Relaxed structures: Mg2Cd5STe6

In Mg2Cd5STe6, one Te atom in 12 (site 5 of 6) was replaced by Se or Br. All runs used one cell of 28 atoms, in which the atoms and the lattice relaxed.

Se substituting for Te (site 5 of 6) in Mg2Cd5STe6 (Cm), 1 in 12, relaxed in r2SCAN:
28
Lattice="-1.2639 -4.5297 6.2369 -1.2639 4.5297 6.2369 -14.9166 2.2649 -6.2504" pbc="T T T"
Cd -14.932 2.267 -5.993
Te -13.78 2.263 -1.201
Te -9.166 2.264 -0.214
Cd -16.215 2.262 0.245
Te -4.648 2.265 0.721
Cd -11.781 2.267 0.805
S -16.457 0 1.573
Mg -7.218 2.266 1.777
Te -12.219 -0.003 2.422
Te -12.253 4.533 2.42
Cd -2.599 2.264 2.685
Te -7.566 -0.018 3.292
Te -7.575 4.548 3.294
Mg -14.847 0.001 3.42
Mg -14.902 4.528 3.402
Te -3.09 -0.003 4.293
Cd -10.191 0.001 4.371
Cd -10.211 4.528 4.363
Te -15.011 2.267 5.048
Cd -5.697 0.092 5.394
Cd -5.695 4.439 5.39
Te -10.351 2.266 6.043
Cd -12.986 2.263 7.044
Se -5.917 2.266 6.953
S -1.62 2.265 7.813
Mg -8.297 2.264 7.966
Cd -3.991 2.265 8.85
Te -4.345 0.003 10.533

Se substituting for Te (site 5 of 6) in Mg2Cd5STe6 (Cm), 1 in 12, relaxed in PBEsol:
28
Lattice="-1.2525 -4.4887 6.1861 -1.2525 4.4887 6.1861 -14.7965 2.2444 -6.2023" pbc="T T T"
Cd -14.818 2.247 -5.954
Te -13.668 2.241 -1.174
Te -9.1 2.243 -0.216
Cd -16.091 2.242 0.234
Te -4.593 2.244 0.709
Cd -11.683 2.247 0.806
S -16.336 0 1.538
Mg -7.154 2.245 1.763
Te -12.114 -0.003 2.403
Te -12.148 4.492 2.402
Cd -2.573 2.244 2.661
Te -7.513 -0.022 3.28
Te -7.522 4.51 3.282
Mg -14.737 0.002 3.389
Mg -14.792 4.487 3.369
Te -3.061 -0.004 4.248
Cd -10.114 0.002 4.34
Cd -10.134 4.486 4.333
Te -14.886 2.248 5.025
Cd -5.642 0.087 5.343
Cd -5.64 4.403 5.339
Te -10.273 2.245 5.992
Se -5.843 2.245 6.883
Cd -12.876 2.242 6.996
S -1.618 2.244 7.727
Mg -8.216 2.243 7.897
Cd -3.952 2.244 8.775
Te -4.304 0.004 10.438

Se substituting for Te (site 5 of 6) in Mg2Cd5STe6 (Cm), 1 in 12, relaxed in HSE06:
28
Lattice="-1.2655 -4.5297 6.2474 -1.2657 4.5293 6.247 -14.9206 2.2654 -6.2575" pbc="T T T"
Cd -14.933 2.268 -6.007
Te -13.78 2.263 -1.2
Te -9.171 2.264 -0.212
Cd -16.217 2.262 0.242
Te -4.654 2.265 0.722
Cd -11.787 2.267 0.813
S -16.467 0 1.581
Mg -7.224 2.266 1.78
Te -12.22 -0.003 2.431
Te -12.252 4.533 2.43
Cd -2.605 2.264 2.689
Te -7.569 -0.017 3.298
Te -7.578 4.547 3.3
Mg -14.852 0.002 3.426
Mg -14.904 4.528 3.409
Te -3.092 -0.003 4.299
Cd -10.192 0.001 4.384
Cd -10.21 4.528 4.377
Te -15.015 2.267 5.059
Cd -5.7 0.09 5.402
Cd -5.699 4.44 5.399
Te -10.362 2.265 6.055
Se -5.923 2.265 6.963
Cd -12.997 2.263 7.062
S -1.621 2.264 7.828
Mg -8.307 2.264 7.978
Cd -3.995 2.265 8.865
Te -4.35 0.003 10.55

Br substituting for Te (site 5 of 6) in Mg2Cd5STe6 (Cm), 1 in 12, relaxed in r2SCAN:
28
Lattice="-1.2849 -4.5937 6.2635 -1.2818 4.5835 6.2568 -15.0306 2.294 -6.252" pbc="T T T"
Cd -14.994 2.293 -5.929
Te -13.893 2.288 -1.236
Cd -4.467 0.073 -0.93
Te -9.273 2.29 -0.228
Cd -16.294 2.289 0.336
Cd -11.917 2.282 0.789
Te -4.728 2.289 0.784
S -16.585 -0.006 1.583
S -16.581 4.585 1.593
Mg -7.341 2.291 1.771
Te -12.336 -0.009 2.4
Te -12.303 4.591 2.385
Cd -2.563 2.286 2.675
Cd -2.342 -2.3 3.046
Te -7.697 -0.012 3.288
Te -7.678 4.599 3.286
Mg -14.966 -0.006 3.43
Mg -14.919 4.585 3.411
Cd -10.344 -0.021 4.386
Te -3.122 0.058 4.359
Cd -10.323 4.592 4.383
Te -15.156 2.298 5.024
Cd -5.76 -0.099 5.32
Te -10.511 2.289 6.014
Cd -13.162 2.292 7.038
Br -6.133 2.288 7.033
Mg -8.561 2.289 7.998
Te -4.397 -0.072 10.621

Br substituting for Te (site 5 of 6) in Mg2Cd5STe6 (Cm), 1 in 12, relaxed in PBEsol:
28
Lattice="-1.2703 -4.5531 6.2124 -1.2666 4.5421 6.2052 -14.8739 2.2728 -6.2045" pbc="T T T"
Cd -14.848 2.277 -5.893
Te -13.755 2.266 -1.207
Cd -4.412 0.069 -0.923
Te -9.187 2.269 -0.233
Cd -16.137 2.266 0.322
Cd -11.792 2.263 0.793
Te -4.657 2.267 0.775
S -16.421 -0.006 1.551
S -16.446 4.544 1.551
Mg -7.259 2.27 1.756
Te -12.195 -0.011 2.382
Te -12.179 4.55 2.366
Cd -2.535 2.265 2.655
Cd -2.382 -2.282 2.963
Te -7.613 -0.016 3.276
Te -7.602 4.56 3.273
Mg -14.816 -0.006 3.405
Mg -14.795 4.542 3.376
Te -3.08 0.051 4.31
Cd -10.223 4.549 4.348
Cd -10.232 -0.021 4.356
Te -14.994 2.277 5.005
Cd -5.69 -0.091 5.285
Te -10.39 2.268 5.965
Cd -13.007 2.269 6.991
Br -5.98 2.261 6.979
Mg -8.428 2.265 7.93
Te -4.339 -0.069 10.521

Br substituting for Te (site 5 of 6) in Mg2Cd5STe6 (Cm), 1 in 12, relaxed in HSE06:
28
Lattice="-1.2695 -4.5831 6.2862 -1.2696 4.5835 6.2865 -15.0767 2.2917 -6.3188" pbc="T T T"
Cd -15.048 2.292 -5.97
Te -13.911 2.287 -1.242
Cd -4.468 0.117 -0.992
Te -9.282 2.29 -0.25
Cd -16.329 2.293 0.319
Cd -11.93 2.286 0.776
Te -4.724 2.291 0.778
S -16.609 0 1.591
S -16.582 4.586 1.6
Mg -7.344 2.29 1.747
Te -12.344 -0.006 2.392
Te -12.309 4.589 2.385
Cd -2.571 2.291 2.708
Cd -2.401 -2.288 2.964
Te -7.701 -0.017 3.265
Te -7.683 4.599 3.266
Mg -14.981 -0.001 3.434
Mg -14.93 4.587 3.425
Cd -10.346 -0.018 4.374
Te -3.095 0.049 4.395
Cd -10.323 4.601 4.377
Te -15.17 2.298 5.039
Cd -5.751 -0.119 5.29
Te -10.536 2.292 6.001
Br -6.186 2.293 6.965
Cd -13.181 2.297 7.05
Mg -8.59 2.292 7.979
Te -4.354 -0.047 10.679
